Relaxed structures from a DFT study of Ga on Si's site in Si3N4 (P63/m)

They can include metastable forms and reference structures, such as a clean host or a free molecule. Learned potentials proposed many of the starting structures, and made any amorphous part.

A periodic cell (GaN48Si35, charge -1), relaxed in HSE06:
84
Lattice="3.8028 -6.5866 5.8122 -7.6055 0 5.8122 -3.8028 -6.5866 -5.8122" pbc="T T T"
N -2.789 -8.751 -2.178
N -6.238 -6.41 -2.161
N -2.407 -4.594 -2.183
N -1.093 -11.026 -0.853
Si -3.583 -9.275 -0.724
N -5.173 -8.564 -0.724
N -8.993 -6.804 -0.738
N -1.439 -6.771 -0.732
Si -6.21 -5.44 -0.725
Si -1.586 -5.051 -0.732
N -4.795 -4.44 -0.694
N -1.374 -1.96 -0.735
Ga -0.245 -10.496 0.727
N -7.6 -8.783 0.717
N -2.776 -8.765 0.727
N 0.013 -8.645 0.732
Si -6.008 -8.11 0.729
Si -8.978 -7.732 0.728
Si -1.382 -7.711 0.729
N -6.192 -6.386 0.734
N -2.405 -4.592 0.733
Si -3.999 -3.916 0.736
N -3.8 -2.198 0.727
Si -2.211 -1.51 0.722
Si -2.442 -12.029 2.201
Si -5.408 -11.659 2.179
N -3.825 -10.987 2.168
Si -3.585 -9.276 2.179
N -5.174 -8.562 2.181
N -8.989 -6.802 2.193
N -1.449 -6.772 2.192
Si -6.211 -5.437 2.185
Si 1.394 -5.422 2.174
Si -9.175 -5.071 2.173
Si -1.583 -5.054 2.187
N -7.576 -4.393 2.206
N -4.803 -4.424 2.181
N 0.009 -4.381 2.184
Si -7.393 -2.678 2.18
Si 0.215 -2.664 2.181
N -1.373 -1.965 2.177
N -1.087 -11.037 2.306
N -6.226 -11.209 3.633
Si -7.823 -10.511 3.621
Si -0.217 -10.523 3.648
N -7.601 -8.789 3.634
N -2.79 -8.759 3.632
N -0.01 -8.799 3.643
Si -6.011 -8.114 3.64
Si 1.577 -8.119 3.616
Si -8.98 -7.745 3.643
Si -1.383 -7.747 3.627
N -6.186 -6.384 3.639
N 1.355 -6.404 3.603
N -2.423 -4.605 3.638
Si -4.007 -3.913 3.626
N -6.581 -2.173 3.631
N -3.799 -2.206 3.616
Si -2.211 -1.53 3.637
Si -5.174 -1.16 3.629
Si -5.373 -11.66 5.091
N -3.775 -10.981 5.061
Si -3.59 -9.267 5.083
N -5.165 -8.55 5.088
N -1.419 -6.798 5.084
Si -6.213 -5.42 5.082
Si 1.362 -5.443 5.057
Si -1.601 -5.073 5.089
N -7.596 -4.381 5.091
N -4.818 -4.394 5.069
N -0.021 -4.399 5.088
Si -7.393 -2.663 5.084
N -6.128 -11.241 6.538
N -2.777 -8.773 6.538
Si -6.013 -8.077 6.536
Si -1.381 -7.748 6.535
N 1.395 -6.378 6.535
N -6.144 -6.345 6.53
N -2.442 -4.63 6.535
Si -4.015 -3.909 6.525
N -6.586 -2.161 6.538
N -5.164 -8.547 7.987
N -1.413 -6.799 7.986
N -4.814 -4.4 7.967

A periodic cell (GaN48Si35, net moment 1 μB), relaxed in HSE06:
84
Lattice="3.8028 -6.5866 5.8122 -7.6055 0 5.8122 -3.8028 -6.5866 -5.8122" pbc="T T T"
N -2.788 -8.758 -2.175
N -6.244 -6.411 -2.156
N -2.405 -4.588 -2.167
N -1.061 -11.063 -0.851
Si -3.587 -9.277 -0.724
N -5.171 -8.561 -0.722
N -9.019 -6.798 -0.731
N -1.445 -6.769 -0.734
Si -6.2 -5.446 -0.723
Si -1.583 -5.048 -0.714
N -4.798 -4.438 -0.687
N -1.379 -1.969 -0.734
Ga -0.299 -10.449 0.726
N -7.599 -8.779 0.719
N -2.767 -8.772 0.725
N 0.011 -8.631 0.727
Si -6.005 -8.111 0.729
Si -8.98 -7.749 0.726
Si -1.39 -7.696 0.733
N -6.202 -6.384 0.737
N -2.409 -4.589 0.737
Si -3.999 -3.909 0.743
N -3.806 -2.194 0.728
Si -2.213 -1.517 0.723
Si -2.44 -12.043 2.201
Si -5.397 -11.653 2.157
N -3.811 -10.984 2.173
Si -3.586 -9.271 2.175
N -5.175 -8.561 2.182
N -9.016 -6.799 2.184
N -1.451 -6.767 2.195
Si -6.196 -5.443 2.19
Si 1.393 -5.421 2.174
Si -9.141 -5.083 2.241
Si -1.585 -5.048 2.191
N -7.574 -4.392 2.202
N -4.807 -4.419 2.185
N 0.009 -4.384 2.18
Si -7.391 -2.67 2.182
Si 0.211 -2.67 2.184
N -1.374 -1.965 2.179
N -1.057 -11.073 2.3
N -6.215 -11.193 3.613
Si -7.822 -10.512 3.609
N -7.608 -8.786 3.63
N -2.789 -8.759 3.629
N -0.016 -8.805 3.638
Si -6.015 -8.117 3.637
Si 1.57 -8.128 3.619
Si -8.991 -7.749 3.649
Si -1.382 -7.743 3.627
N -6.186 -6.387 3.643
N 1.363 -6.413 3.597
N -2.421 -4.596 3.639
Si -4.004 -3.907 3.629
N -6.59 -2.166 3.631
N -3.806 -2.196 3.624
Si -2.211 -1.533 3.638
Si -5.183 -1.159 3.62
Si -0.221 -10.525 3.657
Si -5.339 -11.669 5.022
N -3.773 -10.975 5.071
Si -3.585 -9.254 5.079
N -5.18 -8.576 5.093
N -1.42 -6.793 5.081
Si 1.364 -5.459 5.055
Si -6.21 -5.416 5.083
Si -1.594 -5.067 5.084
N -7.595 -4.382 5.088
N -4.817 -4.393 5.066
N -0.008 -4.402 5.085
Si -7.397 -2.664 5.085
N -6.104 -11.24 6.537
N -2.786 -8.765 6.539
Si -6.014 -8.062 6.536
Si -1.38 -7.741 6.53
N 1.394 -6.384 6.535
N -6.137 -6.342 6.53
N -2.436 -4.615 6.528
Si -4.015 -3.908 6.52
N -6.591 -2.16 6.54
N -5.183 -8.581 7.979
N -1.418 -6.794 7.984
N -4.811 -4.404 7.964

A periodic cell (GaN48Si35, charge +1), relaxed in HSE06:
84
Lattice="3.8028 -6.5866 5.8122 -7.6055 0 5.8122 -3.8028 -6.5866 -5.8122" pbc="T T T"
N -2.791 -8.756 -2.183
N -6.239 -6.414 -2.161
N -2.406 -4.595 -2.188
Si -4.023 -3.956 -2.162
N -1.094 -11.035 -0.857
Si -3.588 -9.269 -0.729
N -5.176 -8.569 -0.725
N -8.99 -6.805 -0.741
N -1.426 -6.769 -0.738
Si -6.207 -5.45 -0.726
Si -1.595 -5.048 -0.733
N -4.801 -4.44 -0.696
N -1.378 -1.968 -0.739
Ga -0.248 -10.537 0.724
N -7.601 -8.782 0.737
N -2.778 -8.767 0.722
N 0.014 -8.652 0.721
Si -6.002 -8.109 0.727
Si -8.983 -7.731 0.722
Si -1.415 -7.697 0.721
N -6.199 -6.389 0.734
N -2.406 -4.595 0.728
Si -4.002 -3.925 0.734
N -3.801 -2.2 0.705
Si -2.204 -1.512 0.721
Si -2.444 -12.046 2.201
Si -5.413 -11.665 2.171
N -3.824 -10.986 2.165
Si -3.587 -9.269 2.175
N -5.176 -8.564 2.18
N -8.988 -6.805 2.19
N -1.428 -6.771 2.179
Si -6.2 -5.443 2.182
Si 1.395 -5.425 2.175
Si -9.17 -5.076 2.174
Si -1.591 -5.05 2.183
N -7.573 -4.393 2.211
N -4.805 -4.424 2.18
N 0.009 -4.381 2.177
Si -7.382 -2.672 2.175
Si 0.211 -2.655 2.173
N -1.377 -1.972 2.174
N -1.087 -11.046 2.303
N -6.221 -11.205 3.628
Si -7.819 -10.536 3.615
N -2.788 -8.755 3.624
N -0.011 -8.801 3.599
Si -5.992 -8.107 3.636
Si 1.591 -8.116 3.616
Si -9 -7.739 3.64
Si -1.394 -7.737 3.62
N -6.191 -6.387 3.638
N 1.354 -6.407 3.601
N -2.423 -4.609 3.632
Si -4.007 -3.92 3.624
N -6.583 -2.169 3.627
N -3.802 -2.207 3.613
Si -2.207 -1.532 3.634
Si -5.178 -1.155 3.62
N -7.602 -8.79 3.674
Si -5.365 -11.665 5.077
N -3.77 -10.98 5.053
Si -3.578 -9.263 5.077
N -5.164 -8.56 5.083
N -1.409 -6.799 5.075
Si 1.36 -5.457 5.061
Si -6.205 -5.42 5.076
Si -1.609 -5.076 5.084
N -7.597 -4.381 5.086
N -4.82 -4.393 5.07
N -0.019 -4.4 5.086
Si -7.392 -2.652 5.079
N -6.111 -11.232 6.533
N -2.777 -8.77 6.532
Si -5.976 -8.065 6.53
Si -1.384 -7.741 6.528
N 1.391 -6.385 6.534
N -6.154 -6.346 6.528
N -2.44 -4.628 6.531
Si -4.011 -3.916 6.522
N -6.585 -2.163 6.533
N -5.168 -8.559 7.982
N -1.409 -6.799 7.979
N -4.82 -4.399 7.965

A periodic cell (GaN48Si35, charge -3), relaxed in HSE06:
84
Lattice="3.8028 -6.5866 5.8122 -7.6055 0 5.8122 -3.8028 -6.5866 -5.8122" pbc="T T T"
N -2.776 -8.738 -2.164
N -6.211 -6.412 -2.188
N -2.319 -4.574 -2.155
Si -6.132 -5.408 -0.768
N -4.705 -4.465 -0.783
N -1.059 -11.015 -0.728
Si -3.575 -9.249 -0.696
N -5.18 -8.573 -0.728
N -8.953 -6.818 -0.75
N -1.394 -6.779 -0.715
Si -1.555 -5.057 -0.728
N -1.356 -1.944 -0.711
N -7.58 -8.773 0.723
N -2.815 -8.701 0.727
N 0.011 -8.684 0.74
Si -8.946 -7.716 0.735
Si -1.371 -7.744 0.742
N -6.157 -6.38 0.71
N -2.367 -4.591 0.737
Si -3.961 -3.932 0.658
N -3.78 -2.201 0.725
Si -2.198 -1.495 0.741
Si -5.956 -8.12 0.767
Ga -0.152 -10.607 0.976
N -4.071 -11.067 2.075
N -4.76 -4.429 2.142
Si -2.637 -11.977 2.225
N -5.127 -8.603 2.192
N -8.964 -6.802 2.202
N -1.399 -6.763 2.193
Si -6.167 -5.442 2.169
Si 1.402 -5.429 2.199
Si -9.141 -5.056 2.191
Si -1.565 -5.059 2.19
N -7.521 -4.396 2.219
N 0.024 -4.376 2.201
Si -7.385 -2.685 2.195
Si 0.238 -2.662 2.198
N -1.357 -1.976 2.186
Si -3.375 -9.461 2.25
N -1.878 -10.496 2.521
Si -0.254 -10.533 3.34
N -7.582 -8.788 3.645
N -0.015 -8.779 3.636
Si -5.966 -8.138 3.619
Si 1.565 -8.129 3.636
Si -1.377 -7.727 3.647
N -6.149 -6.39 3.633
N 1.396 -6.391 3.642
N -2.412 -4.618 3.643
Si -3.994 -3.924 3.608
N -3.789 -2.216 3.605
Si -2.204 -1.53 3.638
Si -5.173 -1.187 3.635
N -6.286 -11.271 3.658
Si -7.839 -10.503 3.706
N -2.884 -8.535 3.708
Si -8.951 -7.739 3.658
N -6.58 -2.187 3.656
N -3.708 -10.955 4.976
Si -5.297 -11.663 5.051
Si -3.59 -9.226 5.088
N -5.189 -8.575 5.112
N -1.358 -6.778 5.116
Si -6.199 -5.434 5.085
Si 1.386 -5.417 5.106
Si -1.593 -5.066 5.108
N -7.563 -4.386 5.136
N -4.837 -4.368 5.053
N -0.014 -4.379 5.092
Si -7.384 -2.673 5.108
N -5.96 -11.232 6.498
Si -1.369 -7.768 6.533
N -6.119 -6.352 6.547
N -2.553 -4.7 6.504
Si -4.056 -3.886 6.532
N -2.776 -8.775 6.553
Si -6.032 -8.105 6.552
N 1.41 -6.36 6.583
N -6.563 -2.15 6.553
N -5.154 -8.545 8.007
N -1.471 -6.852 7.994
Si -1.775 -5.141 7.978
N -4.829 -4.375 8.008

A periodic cell (GaN48Si35, charge -2, net moment 1 μB), relaxed in HSE06:
84
Lattice="3.8028 -6.5866 5.8122 -7.6055 0 5.8122 -3.8028 -6.5866 -5.8122" pbc="T T T"
N -2.785 -8.742 -2.169
N -6.275 -6.436 -2.151
N -2.366 -4.648 -2.136
N -1.069 -10.994 -0.775
Si -6.156 -5.415 -0.751
Si -3.575 -9.269 -0.712
N -5.171 -8.568 -0.718
N -8.975 -6.827 -0.748
N -1.428 -6.785 -0.708
Si -1.57 -5.073 -0.696
N -4.746 -4.431 -0.749
N -1.365 -1.949 -0.723
N -7.593 -8.769 0.72
N -2.791 -8.75 0.741
N 0.025 -8.614 0.713
Si -6 -8.095 0.735
Si -8.97 -7.72 0.735
Si -1.378 -7.719 0.749
N -6.172 -6.372 0.724
Si -3.994 -3.928 0.697
N -3.801 -2.205 0.74
Si -2.218 -1.515 0.727
N -2.39 -4.587 0.753
Ga -0.171 -10.481 0.888
Si -2.537 -12.053 2.215
N -3.9 -10.992 2.165
Si -3.583 -9.291 2.19
N -5.171 -8.552 2.188
N -8.973 -6.8 2.204
N -1.448 -6.765 2.205
Si -6.208 -5.431 2.179
Si 1.407 -5.406 2.194
Si -9.183 -5.055 2.185
Si -1.576 -5.049 2.202
N -7.571 -4.386 2.207
N -4.792 -4.435 2.169
N 0.016 -4.373 2.199
Si -7.394 -2.676 2.188
Si 0.22 -2.657 2.19
N -1.37 -1.967 2.184
N -1.275 -10.998 2.335
Si -0.132 -10.488 3.473
N -6.244 -11.227 3.646
N -7.592 -8.782 3.642
N -2.803 -8.736 3.639
Si -6.004 -8.11 3.649
Si 1.576 -8.093 3.631
Si -1.385 -7.738 3.644
N -6.176 -6.377 3.643
N 1.394 -6.371 3.628
N -2.417 -4.6 3.649
Si -4.005 -3.923 3.618
N -6.578 -2.181 3.642
N -3.797 -2.222 3.608
Si -2.215 -1.541 3.644
Si -5.167 -1.177 3.628
Si -7.827 -10.502 3.673
N -0.006 -8.745 3.693
Si -8.969 -7.737 3.657
N -3.752 -10.983 5.042
Si -5.342 -11.685 5.071
Si -3.583 -9.27 5.086
N -5.158 -8.545 5.1
N -1.445 -6.786 5.101
Si -6.205 -5.414 5.091
Si 1.39 -5.416 5.093
Si -1.599 -5.065 5.103
N -7.584 -4.381 5.119
N -4.817 -4.385 5.072
N -0.017 -4.392 5.101
Si -7.391 -2.665 5.095
N -6.092 -11.31 6.51
N -2.776 -8.776 6.545
Si -6.007 -8.063 6.55
Si -1.378 -7.754 6.536
N 1.355 -6.391 6.544
N -6.116 -6.326 6.547
N -2.468 -4.632 6.537
Si -4.022 -3.89 6.537
N -6.578 -2.155 6.548
N -5.153 -8.523 8.002
N -1.429 -6.809 7.99
Si -1.657 -5.083 7.996
N -4.814 -4.373 7.991

A periodic cell (GaN48Si35, charge +1), relaxed in DD-RSH-CAM:
84
Lattice="3.8028 -6.5866 5.8122 -7.6055 0 5.8122 -3.8028 -6.5866 -5.8122" pbc="T T T"
N -2.801 -8.771 -2.174
N -6.216 -6.405 -2.163
N -2.405 -4.57 -2.202
Si -1.484 -7.685 -2.122
N -1.113 -11.117 -0.832
N -1.396 -1.966 -0.754
Si -3.624 -9.303 -0.728
N -5.194 -8.573 -0.712
N -8.978 -6.823 -0.73
N -1.546 -6.702 -0.743
Si -6.188 -5.444 -0.727
Si -1.605 -4.981 -0.734
N -4.79 -4.421 -0.706
N 0.019 -8.668 0.037
Si -1.479 -7.681 0.639
Ga -0.231 -10.615 0.706
N -2.799 -8.778 0.721
Si -6.014 -8.097 0.742
Si -8.985 -7.747 0.737
N -6.174 -6.38 0.739
N -2.407 -4.576 0.739
Si -4.001 -3.908 0.736
N -3.798 -2.2 0.703
Si -2.216 -1.518 0.719
N -7.598 -8.783 0.822
N -1.373 -6.818 2.12
Si -2.454 -12.034 2.2
Si -5.405 -11.677 2.174
N -3.834 -10.987 2.171
Si -3.597 -9.29 2.189
N -5.212 -8.568 2.217
N -8.96 -6.83 2.222
Si -6.198 -5.416 2.177
Si 1.393 -5.41 2.195
Si -9.153 -5.074 2.187
Si -1.569 -5.066 2.165
N -7.573 -4.393 2.206
N -4.798 -4.415 2.183
N 0.015 -4.384 2.18
Si -7.395 -2.681 2.162
Si 0.196 -2.668 2.169
N -1.383 -1.97 2.177
N -1.1 -11.014 2.285
N -0.006 -8.804 3.516
N -6.211 -11.209 3.646
Si -0.218 -10.525 3.631
N -2.767 -8.77 3.608
Si 1.575 -8.118 3.591
Si -1.374 -7.757 3.594
N -6.184 -6.355 3.646
N 1.344 -6.413 3.595
N -2.427 -4.659 3.617
Si -3.996 -3.921 3.628
N -6.612 -2.15 3.616
N -3.8 -2.214 3.633
Si -2.218 -1.528 3.637
Si -5.178 -1.171 3.624
Si -7.817 -10.618 3.695
Si -5.913 -8.038 3.69
N -7.598 -8.744 4.257
Si -5.332 -11.683 5.095
N -3.754 -10.986 5.06
Si -3.515 -9.287 5.077
N -5.052 -8.501 5.074
N -1.402 -6.821 5.059
Si 1.313 -5.488 5.067
Si -6.217 -5.374 5.087
Si -1.614 -5.101 5.078
N -7.603 -4.361 5.09
N -4.81 -4.379 5.089
N -0.039 -4.416 5.083
Si -7.405 -2.642 5.074
N -6.096 -11.254 6.541
N -2.756 -8.782 6.541
Si -5.917 -8.026 6.453
Si -1.368 -7.75 6.528
N 1.372 -6.393 6.547
N -6.16 -6.332 6.534
N -2.444 -4.652 6.535
Si -3.998 -3.91 6.546
N -6.6 -2.153 6.536
N -5.212 -8.565 7.929
N -1.407 -6.808 7.984
N -4.803 -4.36 8.013

A periodic cell (GaN48Si35, net moment 1 μB), relaxed in DD-RSH-CAM:
84
Lattice="3.8028 -6.5866 5.8122 -7.6055 0 5.8122 -3.8028 -6.5866 -5.8122" pbc="T T T"
N -2.8 -8.75 -2.175
N -6.235 -6.407 -2.158
N -2.404 -4.607 -2.185
N -1.103 -11.032 -0.853
Si -3.603 -9.281 -0.73
N -5.184 -8.564 -0.721
N -8.987 -6.813 -0.737
N -1.433 -6.772 -0.724
Si -6.201 -5.438 -0.725
Si -1.58 -5.04 -0.732
N -4.792 -4.424 -0.704
N -1.389 -1.959 -0.744
Ga -0.238 -10.605 0.728
N -7.6 -8.783 0.745
N -2.797 -8.766 0.73
N 0.017 -8.652 0.727
Si -6.012 -8.104 0.733
Si -8.98 -7.737 0.729
Si -1.469 -7.674 0.73
N -6.182 -6.382 0.733
N -2.404 -4.601 0.73
Si -3.995 -3.914 0.732
N -3.798 -2.198 0.7
Si -2.214 -1.505 0.719
Si -2.458 -12.034 2.206
Si -5.413 -11.67 2.177
N -3.835 -10.989 2.172
Si -3.607 -9.284 2.188
N -5.19 -8.559 2.192
N -8.982 -6.817 2.203
N -1.439 -6.772 2.184
Si -6.198 -5.433 2.182
Si 1.395 -5.4 2.183
Si -9.156 -5.085 2.179
Si -1.579 -5.041 2.186
N -7.568 -4.397 2.207
N -4.798 -4.415 2.178
N 0.009 -4.371 2.182
Si -7.379 -2.688 2.181
Si 0.205 -2.654 2.177
N -1.384 -1.964 2.175
N -1.101 -11.04 2.307
N -0.008 -8.797 3.539
N -6.221 -11.217 3.637
Si -7.814 -10.524 3.632
Si -0.212 -10.534 3.638
N -2.797 -8.757 3.63
Si -6.007 -8.096 3.65
Si 1.583 -8.104 3.609
Si -1.394 -7.751 3.619
N -6.181 -6.373 3.642
N 1.358 -6.395 3.601
N -2.423 -4.615 3.634
Si -4.002 -3.912 3.625
N -6.587 -2.17 3.631
N -3.799 -2.207 3.617
Si -2.216 -1.526 3.637
Si -5.175 -1.164 3.627
N -7.6 -8.787 3.738
Si -8.994 -7.751 3.651
Si -5.357 -11.673 5.087
N -3.768 -10.985 5.062
Si -3.579 -9.278 5.084
N -5.158 -8.543 5.094
N -1.412 -6.81 5.074
Si -6.21 -5.4 5.078
Si 1.346 -5.443 5.058
Si -1.605 -5.083 5.086
N -7.596 -4.372 5.09
N -4.813 -4.388 5.072
N -0.031 -4.401 5.086
Si -7.4 -2.654 5.082
N -6.102 -11.249 6.541
N -2.781 -8.772 6.537
Si -5.923 -8.022 6.538
Si -1.38 -7.751 6.531
N 1.39 -6.374 6.535
N -6.145 -6.326 6.534
N -2.442 -4.638 6.533
Si -4.008 -3.909 6.528
N -6.594 -2.156 6.536
N -5.158 -8.543 7.982
N -1.409 -6.808 7.983
N -4.808 -4.388 7.976

A periodic cell (GaN48Si35, charge -1), relaxed in DD-RSH-CAM:
84
Lattice="3.8028 -6.5866 5.8122 -7.6055 0 5.8122 -3.8028 -6.5866 -5.8122" pbc="T T T"
N -2.794 -8.753 -2.181
N -6.234 -6.406 -2.155
N -2.409 -4.602 -2.187
N -1.091 -11.029 -0.861
Si -3.586 -9.273 -0.725
N -5.174 -8.56 -0.723
N -8.993 -6.813 -0.737
N -1.438 -6.774 -0.736
Si -6.211 -5.437 -0.719
Si -1.587 -5.055 -0.735
N -4.797 -4.437 -0.689
N -1.379 -1.958 -0.732
Ga -0.238 -10.498 0.727
N -7.598 -8.784 0.718
N -2.781 -8.763 0.727
N 0.015 -8.638 0.73
Si -6.009 -8.108 0.731
Si -8.979 -7.741 0.727
Si -1.383 -7.712 0.727
N -6.189 -6.384 0.738
N -2.405 -4.598 0.73
Si -3.995 -3.914 0.738
N -3.8 -2.196 0.729
Si -2.214 -1.505 0.724
Si -2.441 -12.027 2.206
Si -5.404 -11.662 2.182
N -3.823 -10.984 2.172
Si -3.588 -9.273 2.179
N -5.175 -8.557 2.183
N -8.99 -6.81 2.19
N -1.447 -6.776 2.19
Si -6.208 -5.432 2.186
Si 1.391 -5.42 2.173
Si -9.167 -5.079 2.173
Si -1.583 -5.058 2.185
N -7.575 -4.391 2.204
N -4.799 -4.421 2.184
N 0.007 -4.381 2.182
Si -7.396 -2.676 2.181
Si 0.208 -2.665 2.179
N -1.377 -1.962 2.179
N -1.087 -11.037 2.314
N -6.224 -11.212 3.634
Si -7.821 -10.513 3.613
N -7.601 -8.79 3.632
N -2.793 -8.757 3.632
N -0.011 -8.797 3.643
Si -6.014 -8.111 3.64
Si 1.575 -8.117 3.618
Si -8.982 -7.75 3.641
Si -1.385 -7.748 3.626
N -6.184 -6.381 3.637
N 1.36 -6.401 3.602
N -2.42 -4.609 3.637
Si -4.001 -3.912 3.629
N -6.586 -2.173 3.633
N -3.799 -2.205 3.619
Si -2.213 -1.526 3.639
Si -5.177 -1.163 3.628
Si -0.216 -10.521 3.655
Si -5.366 -11.668 5.087
N -3.774 -10.978 5.065
Si -3.593 -9.264 5.083
N -5.168 -8.547 5.088
N -1.419 -6.802 5.085
Si -6.214 -5.415 5.079
Si 1.362 -5.441 5.056
Si -1.596 -5.076 5.087
N -7.599 -4.381 5.089
N -4.814 -4.395 5.071
N -0.02 -4.397 5.086
Si -7.4 -2.664 5.083
N -6.116 -11.252 6.536
N -2.782 -8.77 6.539
Si -6.013 -8.069 6.536
Si -1.382 -7.75 6.536
N 1.397 -6.372 6.537
N -6.148 -6.338 6.528
N -2.433 -4.631 6.535
Si -4.006 -3.91 6.525
N -6.591 -2.165 6.537
N -5.169 -8.545 7.987
N -1.414 -6.802 7.987
N -4.814 -4.404 7.961

A periodic cell (GaN48Si35, charge -2, net moment 1 μB), relaxed in DD-RSH-CAM:
84
Lattice="3.8028 -6.5866 5.8122 -7.6055 0 5.8122 -3.8028 -6.5866 -5.8122" pbc="T T T"
N -2.79 -8.745 -2.17
N -6.274 -6.43 -2.151
N -2.361 -4.655 -2.135
N -1.067 -10.995 -0.783
Si -6.154 -5.411 -0.75
Si -3.582 -9.268 -0.712
N -5.176 -8.564 -0.718
N -8.976 -6.833 -0.748
N -1.429 -6.79 -0.708
Si -1.567 -5.078 -0.696
N -4.744 -4.428 -0.744
N -1.37 -1.947 -0.723
N -7.593 -8.77 0.72
N -2.794 -8.752 0.741
N 0.024 -8.61 0.713
Si -6.003 -8.09 0.735
Si -8.974 -7.726 0.735
Si -1.38 -7.721 0.748
N -6.171 -6.367 0.725
Si -3.988 -3.928 0.699
N -3.801 -2.204 0.741
Si -2.221 -1.51 0.727
N -2.387 -4.593 0.753
Ga -0.164 -10.483 0.885
Si -2.53 -12.047 2.215
N -3.896 -10.992 2.166
Si -3.589 -9.29 2.19
N -5.175 -8.548 2.188
N -8.974 -6.806 2.204
N -1.449 -6.77 2.206
Si -6.205 -5.425 2.18
Si 1.409 -5.402 2.193
Si -9.179 -5.061 2.186
Si -1.574 -5.055 2.202
N -7.57 -4.385 2.207
N -4.787 -4.431 2.172
N 0.015 -4.374 2.198
Si -7.4 -2.675 2.188
Si 0.214 -2.657 2.189
N -1.376 -1.964 2.184
N -1.268 -10.997 2.335
Si -0.127 -10.489 3.474
N -6.239 -11.23 3.645
N -7.593 -8.783 3.641
N -2.808 -8.737 3.639
Si -6.008 -8.105 3.649
Si 1.572 -8.089 3.63
Si -1.388 -7.742 3.645
N -6.175 -6.372 3.644
N 1.394 -6.368 3.626
N -2.413 -4.604 3.649
Si -3.998 -3.922 3.621
N -6.583 -2.183 3.641
N -3.797 -2.221 3.61
Si -2.218 -1.534 3.645
Si -5.171 -1.181 3.629
Si -7.822 -10.504 3.67
N -0.008 -8.744 3.693
Si -8.973 -7.743 3.657
N -3.751 -10.982 5.043
Si -5.338 -11.692 5.072
Si -3.589 -9.269 5.086
N -5.163 -8.541 5.1
N -1.445 -6.791 5.102
Si -6.201 -5.409 5.091
Si 1.392 -5.413 5.09
Si -1.596 -5.07 5.103
N -7.584 -4.382 5.119
N -4.811 -4.384 5.073
N -0.017 -4.391 5.1
Si -7.398 -2.665 5.094
N -6.082 -11.317 6.509
N -2.781 -8.776 6.545
Si -1.381 -7.758 6.537
N 1.355 -6.387 6.543
N -6.118 -6.321 6.546
N -2.461 -4.635 6.538
Si -4.014 -3.891 6.537
N -6.584 -2.158 6.547
Si -6.01 -8.056 6.55
N -5.156 -8.517 8.002
N -1.428 -6.813 7.991
Si -1.651 -5.086 7.996
N -4.809 -4.373 7.989

A periodic cell (GaN48Si35, charge -3), relaxed in DD-RSH-CAM:
84
Lattice="3.8028 -6.5866 5.8122 -7.6055 0 5.8122 -3.8028 -6.5866 -5.8122" pbc="T T T"
N -2.779 -8.741 -2.164
N -6.214 -6.409 -2.184
N -2.312 -4.581 -2.15
N -8.956 -6.826 -0.75
Si -6.132 -5.404 -0.766
N -4.71 -4.458 -0.781
N -1.058 -11.015 -0.74
Si -3.579 -9.25 -0.697
N -5.18 -8.567 -0.727
N -1.396 -6.782 -0.715
Si -1.55 -5.062 -0.726
N -1.361 -1.942 -0.712
N -7.58 -8.774 0.723
N -2.808 -8.713 0.724
N 0.016 -8.668 0.738
Si -8.95 -7.722 0.735
Si -1.371 -7.742 0.742
N -6.157 -6.375 0.713
N -2.367 -4.596 0.737
Si -3.959 -3.933 0.659
N -3.782 -2.202 0.725
Si -2.203 -1.492 0.74
Si -5.958 -8.114 0.768
Ga -0.146 -10.59 0.966
N -4.064 -11.071 2.086
N -4.758 -4.426 2.145
Si -2.635 -11.979 2.226
Si -3.367 -9.468 2.248
N -5.13 -8.597 2.193
N -8.965 -6.809 2.202
N -1.407 -6.766 2.195
Si -6.167 -5.435 2.169
Si 1.405 -5.42 2.198
Si -9.144 -5.063 2.192
Si -1.565 -5.063 2.19
N -7.525 -4.396 2.216
N 0.022 -4.376 2.201
Si -7.392 -2.685 2.194
Si 0.231 -2.661 2.198
N -1.363 -1.973 2.186
N -1.872 -10.506 2.508
Si -0.249 -10.531 3.342
N -7.582 -8.789 3.646
N -0.016 -8.775 3.637
Si -5.968 -8.131 3.62
Si 1.562 -8.123 3.634
Si -1.381 -7.731 3.649
N -6.15 -6.383 3.634
N 1.394 -6.386 3.639
N -2.409 -4.619 3.644
Si -3.988 -3.923 3.608
N -3.789 -2.216 3.607
Si -2.207 -1.525 3.64
Si -5.177 -1.192 3.634
N -6.28 -11.272 3.658
Si -7.833 -10.505 3.7
N -2.876 -8.557 3.709
Si -8.954 -7.744 3.658
N -6.585 -2.188 3.655
N -3.712 -10.958 4.982
Si -5.296 -11.672 5.054
Si -3.595 -9.229 5.089
N -5.188 -8.566 5.112
N -1.367 -6.782 5.117
Si -6.194 -5.426 5.085
Si 1.388 -5.413 5.102
Si -1.591 -5.07 5.108
N -7.56 -4.384 5.136
N -4.828 -4.369 5.055
N -0.015 -4.38 5.093
Si -7.39 -2.671 5.107
N -5.963 -11.248 6.498
Si -1.374 -7.772 6.534
N -6.119 -6.341 6.547
N -2.541 -4.696 6.508
Si -4.045 -3.888 6.532
N -2.782 -8.776 6.553
Si -6.03 -8.091 6.551
N 1.407 -6.358 6.578
N -6.569 -2.153 6.553
N -5.158 -8.541 8.006
N -1.47 -6.855 7.994
Si -1.766 -5.143 7.98
N -4.822 -4.375 8.003
